Relaxed structures from a DFT study of Cr on Zr's site in Pb2ZrTiO6 (R3m)

They can include metastable forms and reference structures, such as a clean host or a free molecule. Learned potentials proposed many of the starting structures, and made any amorphous part.

A periodic cell (1 Cr, 36 O, 12 Pb, 6 Ti and 5 Zr atoms, charge +1, atomic moments summing to 0.9 μB), relaxed in r2SCAN:
60
Lattice="5.7339 -6.621 -4.7477 -2.867 8.2762 -4.7477 5.7339 6.621 4.7477" pbc="T T T"
O 4.21 2.539 -7.642
Ti 2.96 1.667 -6.248
O 4.33 5.642 -5.304
O 7.049 5.678 -5.287
O 5.599 -1.672 -5.235
O 4.234 0.797 -5.242
O 2.741 3.26 -5.214
O 1.349 5.771 -5.207
Pb 5.975 3.449 -5.073
Pb 3.093 -1.524 -4.907
Pb 0.266 3.39 -4.945
Zr 8.676 5.025 -3.965
Zr 5.859 0.024 -3.882
Zr 2.975 5.001 -3.889
O 1.183 9.085 -2.874
O 4.147 -0.797 -2.812
O 7.037 4.106 -2.821
O 1.272 4.167 -2.822
O 2.716 6.738 -2.821
O 8.489 6.726 -2.843
O 4.074 9.121 -2.848
O 7.156 -1.016 -2.739
O 5.595 1.668 -2.68
O 7.08 9.019 -2.72
Pb 6.047 -3.351 -2.603
Pb 8.889 1.864 -2.63
O 4.226 4.007 -2.646
Pb 6.036 6.826 -2.602
Pb 3.087 1.681 -2.457
Pb 0.239 6.52 -2.521
Ti 5.849 3.385 -1.624
Ti 2.965 -1.625 -1.496
Ti 8.629 -1.539 -1.483
Ti 0.061 3.311 -1.515
Ti 2.993 8.225 -1.482
O 1.302 2.43 -0.485
O 7.011 2.41 -0.464
O 9.96 2.484 -0.539
O 7.18 7.378 -0.528
O 1.381 7.465 -0.549
O 4.287 7.479 -0.496
O 2.693 9.867 -0.493
O 4.283 12.415 -0.527
O 8.466 -0.082 -0.402
O 2.726 0.03 -0.396
O 5.59 4.833 -0.392
O 4.043 2.338 -0.338
Pb 0.305 0.128 -0.22
Pb 5.892 0.222 -0.244
Pb 3.111 4.677 -0.147
Zr 5.787 6.608 0.85
Cr 2.945 1.541 0.916
Zr 8.64 1.74 0.858
O 2.717 3.122 1.741
O 4.166 5.69 1.935
O 5.603 8.341 1.937
O 8.5 3.426 1.957
O 7.138 5.731 2.029
O 4.235 10.651 1.951
Pb 5.961 3.468 2.155

A periodic cell (1 Cr, 78 O, 26 Pb, 13 Ti and 12 Zr atoms, charge +1, atomic moments summing to 0.9 μB), relaxed in r2SCAN:
130
Lattice="11.4679 -3.3105 4.7477 8.6009 1.6552 -9.4954 2.867 8.2762 9.4954" pbc="T T T"
O 9.955 2.447 -7.565
Ti 8.64 1.687 -6.207
O 7.172 0.772 -5.317
O 10.007 0.764 -5.283
O 15.802 0.843 -5.312
O 8.552 3.279 -5.26
O 12.927 0.816 -5.224
Pb 11.687 3.482 -4.997
Zr 17.25 0.026 -3.892
Zr 11.495 0.013 -3.845
Zr 8.67 4.954 -3.842
O 18.675 -0.998 -2.855
O 15.705 -0.933 -2.856
O 12.815 4.041 -2.878
O 7.008 4.174 -2.881
O 12.933 -0.975 -2.817
O 17.157 1.712 -2.818
O 5.655 1.766 -2.835
O 11.365 1.674 -2.721
O 10.026 4.006 -2.712
Pb 14.583 1.806 -2.502
Pb 11.647 6.81 -2.513
Pb 8.767 1.664 -2.371
Ti 11.598 3.348 -1.616
Ti 14.38 -1.631 -1.503
Ti 5.776 3.318 -1.503
Ti 17.279 3.347 -1.481
O 12.869 2.429 -0.55
O 7.139 2.532 -0.581
O 12.927 7.411 -0.566
O 14.254 -0.054 -0.504
O 2.827 -0.014 -0.535
O 8.561 0.052 -0.461
O 15.797 2.433 -0.524
O 4.279 2.508 -0.534
O 18.636 2.472 -0.538
O 11.449 4.889 -0.511
O 17.227 4.973 -0.534
O 10.062 7.489 -0.534
O 9.89 2.378 -0.406
Pb 11.704 0.09 -0.21
Pb 6.033 0.052 -0.089
Pb 17.255 0.161 -0.062
Pb 8.773 4.617 -0.112
Pb 14.395 5.058 -0.018
Pb 11.524 9.868 0
Cr 8.817 1.517 0.904
Zr 2.963 1.583 0.905
Zr 14.341 1.714 0.893
Zr 11.425 6.551 0.856
O 7.266 0.943 1.699
O 8.601 3.111 1.725
O 9.953 0.799 1.816
O 5.879 -1.497 1.89
O 11.452 -1.506 1.907
O 15.762 0.736 1.9
O 4.477 0.794 1.938
O 12.727 0.846 1.871
O 2.828 3.345 1.931
O 14.329 3.442 1.912
O 20.021 3.409 1.905
O 7.277 5.58 1.933
O 9.969 5.624 1.919
O 13.023 5.816 1.884
O 15.705 5.787 1.923
O 18.751 5.784 1.887
O 11.545 8.324 1.872
Pb 6.116 3.075 2.155
Pb 8.571 -1.734 2.323
Pb 14.551 -1.59 2.277
Pb 11.521 3.304 2.337
Pb 17.314 3.302 2.32
Pb 14.127 8.093 2.285
Pb 8.674 8.471 2.286
Ti 5.676 -0.095 3.304
Ti 11.584 -0.073 3.294
Ti 14.382 4.931 3.298
Ti 20.104 4.931 3.271
Ti 8.65 5.05 3.295
O 10.051 -0.82 4.197
O 5.7 1.617 4.197
O 11.382 1.639 4.163
O 17.135 1.681 4.184
O 7.244 4.01 4.175
O 10.02 4.059 4.179
O 12.894 4.124 4.204
O 18.612 4.171 4.212
O 14.285 6.61 4.223
O 20.051 6.612 4.187
O 12.928 -0.792 4.254
O 4.225 4.057 4.28
O 15.768 4.168 4.259
O 8.602 6.56 4.282
Pb 14.447 1.579 4.742
Pb 8.74 1.676 4.657
Pb 17.246 6.485 4.721
Pb 5.76 6.74 4.728
Pb 11.52 6.672 4.739
Zr 11.508 3.321 5.639
Zr 5.847 3.354 5.571
Zr 8.65 8.323 5.641
Zr 17.31 3.21 5.665
O 9.918 2.43 6.625
O 17.18 4.996 6.644
O 5.735 5.052 6.624
O 4.333 7.328 6.638
O 7.054 7.447 6.63
O 7.179 2.345 6.693
O 12.922 2.335 6.675
O 15.66 2.446 6.657
O 11.422 5.058 6.673
O 10.092 7.401 6.689
O 12.791 7.413 6.667
Pb 11.674 0.063 7.032
Pb 14.545 4.945 7.023
Pb 8.738 5.045 7.069
Ti 14.412 1.669 8.013
Ti 5.793 6.645 8.018
Ti 11.542 6.633 8.024
O 15.798 5.728 8.949
O 18.64 5.75 8.927
O 7.168 5.772 8.947
O 10.036 5.831 8.943
O 12.926 0.751 8.972
O 14.325 3.276 8.969
O 12.89 5.793 8.972
Pb 11.525 3.324 9.484
Zr 8.626 5.002 10.4
Zr 14.347 5.04 10.391
O 12.847 4.068 11.386

A periodic cell (1 Cr, 36 O, 12 Pb, 6 Ti and 5 Zr atoms, charge +2), relaxed in HSE06:
60
Lattice="5.7339 -6.621 -4.7477 -2.867 8.2762 -4.7477 5.7339 6.621 4.7477" pbc="T T T"
O 4.463 2.467 -7.692
Ti 2.759 1.589 -6.147
O 7.12 5.739 -5.371
O 4.309 5.801 -5.354
O 5.666 -1.658 -5.307
O 4.252 0.802 -5.315
O 2.885 3.312 -5.327
O 1.441 5.874 -5.32
Pb 2.962 -1.558 -4.811
Pb 5.747 3.295 -4.746
Zr 5.795 -0.005 -3.857
Zr 2.853 4.946 -3.895
Zr 8.588 5.041 -3.921
O 7.265 -1.024 -2.879
O 5.775 1.761 -2.878
O 1.311 4.123 -2.873
O 7.109 4.128 -2.88
O 4.405 4.183 -2.861
O 2.841 6.759 -2.905
O 8.588 6.779 -2.88
O 1.307 9.118 -2.941
O 4.132 9.096 -2.881
O 7.352 9.132 -2.89
O 4.222 -0.828 -2.835
Pb 8.637 1.951 -2.477
Pb 5.702 6.363 -2.455
Pb 5.785 -3.296 -2.426
Pb 0.017 6.459 -2.391
Pb 2.913 1.666 -2.334
Ti 2.864 -1.818 -1.612
Ti 8.596 -1.522 -1.455
Ti 0.001 3.256 -1.46
Ti 5.766 3.256 -1.445
Ti 2.96 8.181 -1.425
O 1.341 2.483 -0.592
O 4.371 2.526 -0.601
O 5.76 4.983 -0.554
O 1.423 7.431 -0.606
O 2.839 9.898 -0.593
O 4.32 12.458 -0.564
O 8.618 -0.031 -0.481
O 7.205 2.482 -0.541
O 9.995 2.474 -0.547
O 4.278 7.414 -0.512
O 7.166 7.448 -0.488
O 2.896 0.334 -0.371
Pb 5.761 -0.067 -0.063
Pb 2.897 4.752 -0.089
Pb 11.433 0.079 -0.04
Pb 5.699 9.885 0.046
Zr 8.591 1.629 0.912
Zr 5.718 6.544 0.946
Cr 2.88 1.399 0.997
O 2.862 3 1.514
O 8.608 3.406 1.941
O 4.207 5.556 1.879
O 5.645 8.342 1.881
O 4.297 10.684 1.854
O 7.276 5.795 1.966
Pb 5.671 3.239 2.317

A periodic cell (1 Cr, 36 O, 12 Pb, 6 Ti and 5 Zr atoms, charge +1, net moment 1 μB), relaxed in HSE06:
60
Lattice="5.7339 -6.621 -4.7477 -2.867 8.2762 -4.7477 5.7339 6.621 4.7477" pbc="T T T"
O 4.47 2.578 -7.833
O 1.621 2.491 -7.569
Ti 2.737 1.574 -6.16
O 5.632 -1.631 -5.322
O 4.298 0.872 -5.329
O 2.955 3.302 -5.317
O 4.31 5.804 -5.337
O 7.101 5.769 -5.305
O 1.385 5.86 -5.248
Pb 5.646 3.234 -4.785
Pb 2.931 -1.669 -4.723
Zr 5.79 -0.035 -3.858
Zr 2.808 4.933 -3.911
Zr 8.511 5.039 -3.893
O 1.362 9.136 -3.026
O 7.231 -0.99 -2.864
O 1.281 4.113 -2.879
O 4.367 4.167 -2.852
O 2.936 6.75 -2.902
O 4.172 9.113 -2.876
O 4.174 -0.809 -2.846
O 5.664 1.744 -2.842
O 7.075 4.083 -2.806
O 8.681 6.766 -2.845
Pb 6.102 -3.501 -2.55
Pb 5.553 6.364 -2.458
Pb 2.937 1.575 -2.38
Pb 8.682 1.908 -2.449
Pb -0.122 6.592 -2.404
Ti 2.938 -1.67 -1.469
Ti 0.009 3.314 -1.497
Ti 8.639 -1.541 -1.435
Ti 5.743 3.243 -1.449
Ti 2.945 8.211 -1.428
O 1.319 2.501 -0.607
O 1.418 7.495 -0.595
O 2.876 9.908 -0.586
O 8.529 -0.017 -0.48
O 2.818 0.106 -0.514
O 4.197 2.455 -0.517
O 7.094 2.485 -0.511
O 9.942 2.54 -0.55
O 5.643 4.932 -0.54
O 4.282 7.438 -0.53
O 7.175 7.43 -0.47
O 4.297 12.447 -0.539
Pb 5.947 -0.09 -0.105
Pb 0.278 0.086 -0.068
Pb 2.936 4.725 -0.041
Pb 5.622 9.947 0.015
Cr 3.066 1.532 0.865
Zr 5.7 6.576 0.945
Zr 8.69 1.643 0.961
O 2.814 3.105 1.648
O 4.276 10.684 1.833
O 8.543 3.426 1.934
O 4.176 5.626 1.897
O 5.583 8.358 1.893
O 7.194 5.758 1.952
Pb 5.899 3.317 2.314

A periodic cell (1 Cr, 36 O, 12 Pb, 6 Ti and 5 Zr atoms, net moment 2 μB), relaxed in HSE06:
60
Lattice="5.7339 -6.621 -4.7477 -2.867 8.2762 -4.7477 5.7339 6.621 4.7477" pbc="T T T"
O 4.326 2.459 -7.707
Ti 2.814 1.626 -6.189
O 5.725 -1.717 -5.25
O 4.288 0.827 -5.324
O 2.87 3.299 -5.3
O 4.318 5.746 -5.344
O 7.097 5.73 -5.329
O 1.376 5.847 -5.243
Pb 5.787 3.359 -4.793
Pb 2.901 -1.64 -4.722
Pb 0.037 3.306 -4.707
Zr 5.77 -0.002 -3.863
Zr 2.865 4.981 -3.873
Zr 8.623 5.029 -3.901
O 1.284 9.061 -3.047
O 7.253 -0.961 -2.875
O 5.732 1.757 -2.855
O 1.35 4.07 -2.858
O 7.102 4.11 -2.876
O 4.4 4.163 -2.85
O 8.582 6.736 -2.86
O 2.865 6.771 -2.892
O 4.132 9.142 -2.875
O 4.195 -0.814 -2.849
O 7.282 9.101 -2.836
Pb 6.024 -3.469 -2.504
Pb -0.009 6.933 -2.484
Pb 2.828 1.58 -2.4
Pb 8.65 1.912 -2.435
Pb 5.789 6.423 -2.443
Ti 2.923 -1.666 -1.48
Ti 5.697 3.246 -1.472
Ti 0.032 3.349 -1.464
Ti 2.95 8.228 -1.454
Ti 8.603 -1.542 -1.431
O 2.787 0.057 -0.559
O 1.404 2.425 -0.561
O 7.152 2.496 -0.566
O 10.013 2.48 -0.562
O 5.722 4.96 -0.579
O 1.414 7.48 -0.6
O 2.808 9.913 -0.599
O 4.289 12.42 -0.577
O 8.556 -0.036 -0.484
O 4.294 2.462 -0.524
O 7.181 7.441 -0.533
O 4.276 7.462 -0.531
Pb 0.17 0.125 -0.022
Pb 5.715 0.07 -0.017
Pb 2.874 4.81 -0.006
Cr 2.902 1.616 0.795
Zr 8.638 1.663 0.932
Zr 5.701 6.574 0.92
O 2.752 3.149 1.67
O 8.568 3.431 1.896
O 4.196 5.618 1.884
O 7.232 5.76 1.885
O 5.714 8.337 1.873
O 4.322 10.637 1.871
Pb 5.779 3.29 2.323

A periodic cell (1 Cr, 36 O, 12 Pb, 6 Ti and 5 Zr atoms, charge -1, net moment 3 μB), relaxed in HSE06:
60
Lattice="5.7339 -6.621 -4.7477 -2.867 8.2762 -4.7477 5.7339 6.621 4.7477" pbc="T T T"
O 4.31 2.466 -7.703
Ti 2.809 1.628 -6.206
O 4.298 0.848 -5.339
O 2.889 3.299 -5.306
O 4.337 5.741 -5.322
O 7.121 5.729 -5.322
O 1.426 5.842 -5.264
O 5.713 -1.727 -5.233
Pb 5.741 3.371 -4.759
Pb 2.917 -1.649 -4.716
Zr 5.775 0.005 -3.883
Zr 2.832 4.964 -3.876
Zr 8.622 5.032 -3.913
O 1.424 9.082 -2.961
O 7.247 -0.93 -2.861
O 4.201 -0.766 -2.881
O 5.718 1.769 -2.864
O 1.332 4.078 -2.858
O 7.117 4.093 -2.877
O 4.416 4.175 -2.859
O 2.901 6.739 -2.886
O 8.596 6.744 -2.873
O 4.184 9.106 -2.857
O 7.282 9.098 -2.857
Pb 6.066 -3.469 -2.501
Pb -0.013 7.049 -2.537
Pb 2.84 1.445 -2.436
Pb 8.65 1.906 -2.434
Pb 5.682 6.464 -2.439
Ti 2.879 -1.731 -1.468
Ti 5.706 3.26 -1.483
Ti 0.04 3.351 -1.462
Ti 2.918 8.246 -1.468
Ti 8.589 -1.562 -1.445
O 2.87 0.016 -0.557
O 7.167 2.501 -0.569
O 10.03 2.462 -0.576
O 5.727 4.966 -0.577
O 1.427 7.477 -0.595
O 2.826 9.91 -0.582
O 8.589 -0.046 -0.491
O 1.412 2.462 -0.528
O 4.321 2.487 -0.518
O 4.292 7.468 -0.549
O 7.192 7.453 -0.536
O 4.364 12.42 -0.502
Pb 5.622 0.034 -0.003
Pb 0.107 0.125 0.001
Pb 2.85 4.798 0.022
Pb 5.725 9.911 0.042
Cr 2.864 1.64 0.708
Zr 8.602 1.667 0.927
Zr 5.707 6.561 0.918
O 2.86 3.273 1.779
O 8.633 3.446 1.878
O 4.209 5.662 1.897
O 7.273 5.807 1.894
O 5.736 8.335 1.867
O 4.312 10.615 1.872
Pb 5.37 3.096 2.217

A periodic cell (1 Cr, 36 O, 12 Pb, 6 Ti and 5 Zr atoms, charge +1, net moment 1 μB), relaxed in DD-RSH-CAM:
60
Lattice="5.7339 -6.621 -4.7477 -2.867 8.2762 -4.7477 5.7339 6.621 4.7477" pbc="T T T"
O 4.485 2.584 -7.869
O 1.629 2.49 -7.564
Ti 2.724 1.569 -6.152
O 5.638 -1.627 -5.325
O 4.295 0.875 -5.336
O 2.958 3.3 -5.324
O 4.324 5.806 -5.346
O 7.113 5.773 -5.306
O 1.384 5.869 -5.249
Pb 5.64 3.226 -4.752
Pb 2.926 -1.664 -4.694
Zr 2.797 4.935 -3.913
Zr 8.51 5.048 -3.879
Zr 5.796 -0.041 -3.846
O 1.37 9.136 -3.056
O 7.241 -0.985 -2.858
O 4.175 -0.812 -2.856
O 5.667 1.747 -2.85
O 1.266 4.117 -2.897
O 4.358 4.168 -2.866
O 2.937 6.748 -2.9
O 4.181 9.106 -2.873
O 7.066 4.091 -2.811
O 8.676 6.769 -2.839
Pb 6.134 -3.51 -2.53
Pb 2.923 1.58 -2.369
Pb 8.677 1.918 -2.422
Pb 5.546 6.342 -2.442
Pb -0.119 6.606 -2.366
Ti 2.939 -1.674 -1.473
Ti 5.741 3.238 -1.451
Ti -0.003 3.321 -1.504
Ti 8.651 -1.526 -1.425
Ti 2.951 8.205 -1.42
O 1.309 2.507 -0.648
O 1.416 7.496 -0.605
O 2.875 9.903 -0.592
O 8.533 -0.011 -0.476
O 2.818 0.109 -0.535
O 4.188 2.448 -0.545
O 7.085 2.484 -0.519
O 9.938 2.541 -0.549
O 5.625 4.926 -0.547
O 4.276 7.428 -0.53
O 7.163 7.431 -0.473
O 4.3 12.452 -0.541
Pb 5.974 -0.096 -0.08
Pb 0.296 0.096 -0.053
Pb 2.936 4.713 -0.026
Pb 5.612 9.95 0.034
Cr 3.084 1.524 0.841
Zr 5.694 6.577 0.948
Zr 8.698 1.642 0.977
O 2.822 3.095 1.61
O 4.265 10.682 1.833
O 8.543 3.426 1.934
O 4.175 5.624 1.904
O 7.192 5.755 1.935
O 5.569 8.36 1.878
Pb 5.898 3.314 2.35

A periodic cell (1 Cr, 36 O, 12 Pb, 6 Ti and 5 Zr atoms, net moment 2 μB), relaxed in DD-RSH-CAM:
60
Lattice="5.7339 -6.621 -4.7477 -2.867 8.2762 -4.7477 5.7339 6.621 4.7477" pbc="T T T"
O 4.326 2.457 -7.729
Ti 2.811 1.622 -6.189
O 5.74 -1.718 -5.253
O 4.296 0.834 -5.334
O 2.88 3.298 -5.314
O 7.103 5.741 -5.333
O 4.326 5.751 -5.349
O 1.374 5.857 -5.248
Pb 5.79 3.363 -4.767
Pb 2.898 -1.641 -4.701
Pb 0.034 3.306 -4.688
Zr 5.778 -0.007 -3.855
Zr 2.86 4.986 -3.872
Zr 8.628 5.034 -3.893
O 1.281 9.056 -3.073
O 7.259 -0.955 -2.872
O 4.195 -0.813 -2.864
O 5.733 1.755 -2.864
O 1.349 4.065 -2.868
O 7.105 4.111 -2.886
O 4.395 4.157 -2.866
O 8.584 6.737 -2.861
O 2.864 6.769 -2.89
O 4.135 9.131 -2.875
O 7.282 9.095 -2.837
Pb 6.037 -3.464 -2.484
Pb -0.005 6.94 -2.467
Pb 2.824 1.584 -2.387
Pb 8.644 1.917 -2.409
Pb 5.787 6.416 -2.418
Ti 2.923 -1.668 -1.481
Ti 5.695 3.245 -1.479
Ti 0.031 3.354 -1.464
Ti 8.607 -1.525 -1.42
Ti 2.963 8.22 -1.446
O 2.785 0.063 -0.576
O 1.402 2.419 -0.582
O 4.287 2.455 -0.553
O 7.143 2.496 -0.57
O 10.012 2.487 -0.566
O 5.71 4.953 -0.585
O 1.415 7.488 -0.609
O 2.819 9.909 -0.608
O 4.289 12.425 -0.583
O 8.566 -0.022 -0.484
O 7.18 7.439 -0.54
O 4.284 7.453 -0.535
Pb 0.165 0.127 -0.004
Pb 5.713 0.065 0.004
Pb 2.867 4.808 0.017
Cr 2.9 1.611 0.79
Zr 8.64 1.666 0.945
Zr 5.696 6.568 0.925
O 2.747 3.143 1.641
O 8.563 3.435 1.897
O 4.192 5.62 1.891
O 7.227 5.756 1.872
O 5.705 8.334 1.859
O 4.324 10.635 1.869
Pb 5.76 3.282 2.354

A periodic cell (1 Cr, 36 O, 12 Pb, 6 Ti and 5 Zr atoms, charge -1, net moment 3 μB), relaxed in DD-RSH-CAM:
60
Lattice="5.7339 -6.621 -4.7477 -2.867 8.2762 -4.7477 5.7339 6.621 4.7477" pbc="T T T"
O 4.305 2.462 -7.711
Pb 3.205 4.806 -7.222
Ti 2.807 1.628 -6.208
O 4.295 0.853 -5.347
O 2.89 3.297 -5.318
O 4.341 5.746 -5.332
O 7.12 5.731 -5.331
O 1.42 5.84 -5.267
O 5.723 -1.73 -5.238
Pb 2.918 -1.65 -4.694
Pb -0.011 3.29 -4.686
Pb 5.74 3.37 -4.736
Zr 5.779 0.003 -3.878
Zr 2.828 4.966 -3.875
Zr 8.625 5.036 -3.911
O 1.429 9.078 -2.967
O 7.252 -0.928 -2.863
O 4.205 -0.774 -2.89
O 5.721 1.77 -2.868
O 1.33 4.075 -2.864
O 7.116 4.095 -2.889
O 4.416 4.172 -2.87
O 2.896 6.738 -2.888
O 8.595 6.746 -2.876
O 4.185 9.098 -2.861
O 7.281 9.096 -2.861
Pb -0.015 7.057 -2.508
Pb 2.497 11.371 -2.508
Pb 2.841 1.446 -2.423
Pb 8.65 1.909 -2.409
Pb 5.68 6.464 -2.411
Ti 2.876 -1.736 -1.465
Ti 5.705 3.26 -1.488
Ti 0.042 3.355 -1.463
Ti 2.918 8.244 -1.469
Ti 8.593 -1.557 -1.443
O 2.871 0.016 -0.575
O 7.163 2.504 -0.579
O 10.033 2.473 -0.58
O 5.723 4.96 -0.585
O 1.427 7.484 -0.601
O 4.29 7.465 -0.56
O 2.826 9.907 -0.597
O 8.594 -0.043 -0.499
O 1.412 2.459 -0.546
O 4.322 2.484 -0.538
O 7.193 7.452 -0.547
O 4.365 12.423 -0.504
Pb 5.624 0.032 0.017
Pb 0.103 0.125 0.021
Pb 2.85 4.799 0.041
Cr 2.865 1.638 0.705
Zr 8.601 1.666 0.931
Zr 5.706 6.56 0.922
O 2.862 3.277 1.77
O 8.629 3.444 1.879
O 4.208 5.665 1.896
O 7.274 5.804 1.885
O 5.732 8.334 1.859
O 4.314 10.617 1.866

A periodic cell (36 O, 12 Pb, 6 Ti and 6 Zr atoms), relaxed in DD-RSH-CAM:
60
Lattice="5.7339 -6.621 -4.7477 -2.867 8.2762 -4.7477 5.7339 6.621 4.7477" pbc="T T T"
O 4.218 2.425 -7.632
Ti 2.851 1.645 -6.233
O 5.717 -1.664 -5.333
O 4.278 0.819 -5.339
O 2.87 3.307 -5.327
O 1.433 5.808 -5.333
O 4.312 5.791 -5.336
O 7.154 5.783 -5.339
Pb 2.911 -1.627 -4.723
Pb 5.714 3.351 -4.731
Pb 2.878 8.248 -4.732
Pb 8.572 8.299 -4.72
Zr 5.775 0.009 -3.86
Zr 2.843 4.946 -3.859
Zr 8.591 4.987 -3.864
O 7.248 -0.902 -2.865
O 4.215 -0.831 -2.899
O 5.683 1.758 -2.877
O 1.319 4.1 -2.869
O 4.393 4.131 -2.889
O 7.09 4.068 -2.895
O 2.886 6.716 -2.895
O 8.582 6.728 -2.883
O 1.519 9.042 -2.888
O 4.21 9.064 -2.875
O 7.255 9.076 -2.881
Pb 5.786 -3.318 -2.383
Pb 2.925 1.517 -2.425
Pb 8.673 1.787 -2.391
Pb 5.673 6.586 -2.388
Pb -0.006 6.651 -2.373
Ti 2.86 -1.701 -1.485
Ti 8.595 -1.614 -1.483
Ti 0.041 3.312 -1.481
Ti 5.731 3.289 -1.485
Ti 2.87 8.285 -1.493
O 2.883 -0.006 -0.601
O 8.606 -0.021 -0.553
O 1.407 2.483 -0.564
O 4.307 2.495 -0.578
O 7.154 2.491 -0.581
O 10.031 2.478 -0.585
O 5.704 4.968 -0.589
O 1.428 7.449 -0.593
O 4.285 7.464 -0.58
O 7.172 7.46 -0.569
O 2.856 9.926 -0.599
O 4.318 12.414 -0.574
Pb 2.906 4.922 0.026
Pb 5.708 9.906 0.028
Zr 2.866 1.631 0.873
Zr 8.595 1.67 0.901
Zr 5.739 6.606 0.889
O 2.883 3.387 1.848
O 8.612 3.43 1.869
O 4.22 5.722 1.873
O 7.262 5.77 1.87
O 5.714 8.367 1.861
O 4.333 10.665 1.856
Pb 5.659 3.291 2.346

A periodic cell (1 Cr, 36 O, 12 Pb, 6 Ti and 5 Zr atoms, charge +2), relaxed in HSE06:
60
Lattice="5.7339 -6.621 -4.7477 -2.867 8.2762 -4.7477 5.7339 6.621 4.7477" pbc="T T T"
O 4.446 2.45 -7.589
Ti 2.763 1.605 -6.149
O 7.107 5.7 -5.391
O 4.298 5.808 -5.359
O 5.612 -1.661 -5.31
O 4.221 0.777 -5.288
O 2.865 3.306 -5.317
O 1.435 5.884 -5.324
Pb 3.016 -1.488 -4.867
Pb 5.699 -6.496 -4.799
Pb 5.738 3.329 -4.731
Zr 5.803 0.006 -3.856
Zr 2.837 4.944 -3.91
Zr 8.59 5.057 -3.934
Cr 0.007 9.649 -3.629
O 7.262 -1.04 -2.886
O 5.772 1.754 -2.873
O 1.297 4.132 -2.869
O 7.111 4.118 -2.896
O 4.396 4.196 -2.88
O 2.815 6.76 -2.919
O 8.587 6.769 -2.875
O 4.14 9.072 -2.895
O 7.35 9.127 -2.903
O 4.238 -0.86 -2.831
O 1.312 9.122 -2.826
Pb 5.772 -3.253 -2.453
Pb 8.654 1.941 -2.517
Pb 5.693 6.415 -2.452
Pb 0.038 6.425 -2.413
Pb 2.931 1.733 -2.278
Ti 2.857 -1.85 -1.661
Ti 8.597 -1.538 -1.468
Ti -0.024 3.264 -1.474
Ti 5.812 3.282 -1.456
Ti 2.95 8.174 -1.421
O 9.992 2.447 -0.567
O 1.308 2.487 -0.603
O 7.217 2.476 -0.556
O 4.388 2.599 -0.614
O 5.798 5 -0.568
O 1.434 7.399 -0.597
O 2.877 9.872 -0.583
O 4.313 12.443 -0.578
O 8.636 -0.046 -0.502
O 4.288 7.383 -0.533
O 7.153 7.456 -0.499
O 2.911 0.398 -0.263
Pb 5.757 -0.089 -0.065
Pb 2.942 4.741 -0.1
Pb 5.676 9.867 0.017
Zr 8.584 1.615 0.888
Zr 5.741 6.541 0.949
O 2.846 2.985 1.536
O 8.602 3.373 1.935
O 4.218 5.53 1.855
O 5.617 8.344 1.862
O 4.286 10.689 1.854
O 7.286 5.81 1.993
Pb 5.675 3.233 2.309

A periodic cell (1 Cr, 36 O, 12 Pb, 6 Ti and 5 Zr atoms, charge +2), relaxed in DD-RSH-CAM:
60
Lattice="5.7339 -6.621 -4.7477 -2.867 8.2762 -4.7477 5.7339 6.621 4.7477" pbc="T T T"
O 4.426 2.438 -7.533
Ti 2.763 1.599 -6.143
O 7.114 5.725 -5.391
O 4.301 5.831 -5.367
O 1.434 5.869 -5.353
O 5.602 -1.649 -5.323
O 4.215 0.773 -5.293
O 2.859 3.306 -5.324
Pb 3.012 -1.458 -4.856
Pb 5.689 -6.475 -4.766
Pb 2.901 8.197 -4.778
Pb 5.734 3.307 -4.712
Zr 2.828 4.949 -3.922
Zr 8.593 5.072 -3.935
Zr 5.811 -0.009 -3.834
Cr 0.004 9.608 -3.534
O 7.271 -1.044 -2.886
O 4.234 -0.88 -2.85
O 5.795 1.761 -2.897
O 1.295 4.131 -2.896
O 7.108 4.128 -2.912
O 4.399 4.208 -2.91
O 2.826 6.756 -2.92
O 8.588 6.774 -2.881
O 4.136 9.066 -2.911
O 7.345 9.123 -2.914
O 1.32 9.08 -2.777
Pb 8.659 1.944 -2.508
Pb 5.772 -3.268 -2.416
Pb 0.035 6.44 -2.365
Pb 5.677 6.401 -2.438
Pb 2.801 11.484 -2.406
Pb 2.917 1.799 -2.247
Ti 2.85 -1.889 -1.688
Ti 8.602 -1.527 -1.466
Ti -0.048 3.283 -1.494
Ti 5.841 3.299 -1.472
Ti 2.944 8.163 -1.414
O 1.296 2.545 -0.655
O 4.407 2.644 -0.677
O 9.996 2.441 -0.579
O 7.224 2.474 -0.566
O 5.795 5.009 -0.582
O 1.439 7.376 -0.593
O 2.862 9.859 -0.59
O 4.317 12.412 -0.601
O 8.64 -0.039 -0.505
O 4.285 7.387 -0.536
O 7.163 7.453 -0.496
O 2.896 0.505 -0.199
Pb 2.953 4.726 -0.091
Pb 5.684 9.854 0.026
Zr 8.58 1.612 0.871
Zr 5.744 6.534 0.948
O 2.868 2.937 1.51
O 5.613 8.336 1.846
O 4.279 10.673 1.834
O 8.607 3.363 1.913
O 4.215 5.525 1.853
O 7.288 5.777 1.976
